Relaxed structures: KYPdO3

In KYPdO3, every Pd atom was replaced by Cr, Co or Ni. Each began in the structure of KYPdO3, and the atoms and the lattice relaxed within its symmetry.

KYNiO3 (Imm2), held on the lattice of KYPdO3, relaxed in PBEsol:
{"group": "Imm2", "cell": {"a": 3.404, "b": 3.926, "c": 12.272}, "sites": [["K", "2b", 0, 0.5, 0.6439], ["Ni", "2b", 0, 0.5, 0.0083], ["O", "2a", 0, 0, 0.9778], ["O", "2b", 0, 0.5, 0.1683], ["O", "2b", 0, 0.5, 0.8542], ["Y", "2b", 0, 0.5, 0.3475]]}
